Crystal record: NaV6O15 (Cm)

The starting structure is Materials Project mp-1220850.

Method
VASP relaxed the atoms and the lattice in PBE+U, with PBE PAW potentials (O, Na_pv, V_pv), a 520 eV cutoff, Gaussian smearing of 0.05 eV, U = 3.25 eV on V d and 6×6×3 k-points along the computed cell's own vectors. r2SCAN was run once at that geometry, with no U, from the same starting spins. The spins are collinear and spin–orbit coupling is left out, so no moment has an orbital part. An atom's moment is the part within a sphere round it, so the atoms' moments needn't add up to the cell's. In a test, such moments on V to Ni lay typically 0.2 to 0.4 μB from measured ordered moments. In a test, a search of spin orders like the one below ended with antiparallel spins for three in four known antiferromagnets, and with parallel ones for seven in eight ferromagnets.

Computing times, on virtual CPUs of a shared Intel Xeon server
Method | k-points | Work | Runs | Total CPU time
PBE+U (VASP) | 6×6×3 | 1 cell of 22 atoms, relaxed | 9 | 9.5 h
r2SCAN (VASP) | 6×6×3 | 1 cell of 22 atoms, fixed geometry | 1 | 2 h
A total includes any relaxation, mostly from another method's geometry, and further runs for band edges, spin states, other properties or references, whose cells and meshes can differ.

In a metal, r2SCAN tends to overstate moments. The PBE+U formation energy is against the pure elements, each relaxed by the same method but with no U on V. It includes the fitted corrections of Wang et al. (2021) that the Materials Project uses: −0.687 eV for each O and −1.700 eV for each V. In a test on known compounds, such values lay typically 0.05 eV per atom from measured enthalpies, and over 0.18 in one case of ten. It doesn't show whether the crystal is stable against other compounds.

Structure
The crystal is monoclinic (Cm). Its 22-atom cell in extended XYZ format, in Å:
22
Lattice="0 -3.6632 0 -7.9333 1.8316 0.068 3.5725 0 -9.6364" pbc="T T T"
O -1.858 -1.832 -0.643
O -2.479 0 -8.898
O -6.092 0 -2.148
O 1.775 -1.832 -7.462
O -2.583 -1.832 -4.108
O -1.835 0 -5.507
O -3.36 0 -2.118
O -0.93 -1.832 -7.474
O -0.774 0 -2.586
O -3.47 -1.832 -6.965
O -4.641 0 -4.467
O 0.157 -1.832 -5.017
O -4.783 -1.832 -0.499
O 0.45 0 -9.077
O -4.382 -1.832 -9.508
Na 1.358 0 -3.81
V -4.98 0 -0.936
V 0.638 -1.832 -8.591
V -1.497 0 -1.109
V -2.94 -1.832 -8.515
V -3.116 0 -3.918
V -1.329 -1.832 -5.692

Spin moments in μB, in the same order of atoms:
PBE+U: −0.06 −0.02 −0.07 −0.01 −0.01 0.00 −0.05 0.00 −0.06 −0.02 −0.02 0.00 −0.06 0.00 −0.06 0.00 0.58 0.02 0.56 0.15 0.13 0.01
r2SCAN: −0.03 −0.01 −0.06 −0.02 −0.01 −0.01 −0.04 −0.02 −0.06 −0.02 −0.02 −0.01 −0.03 −0.01 −0.05 0.00 0.47 0.10 0.44 0.16 0.14 0.06

Results
Property | Method and value
Net spin moment of the 22-atom cell | PBE+U gives 1.00 μB, r2SCAN gives 1.00 μB
Formation energy | PBE+U gives −2.325 eV/atom
Volume | PBE+U gives 12.69 Å³ per atom

In PBE+U the state given has parallel spins, and no gap or one of under 0.1 eV. Its spins started with sizes of 3 μB on V. The crystal was first relaxed from a start with parallel spins, and one other pattern of signs was then tried at that geometry. The first state is the one given. The other had antiparallel spins that cancel, and lay 1 meV per atom of V above it. So small a difference leaves the true order open. The relaxation kept the symmetry of the atoms and their starting spins. Any distortions of under 0.02 Å were then averaged out.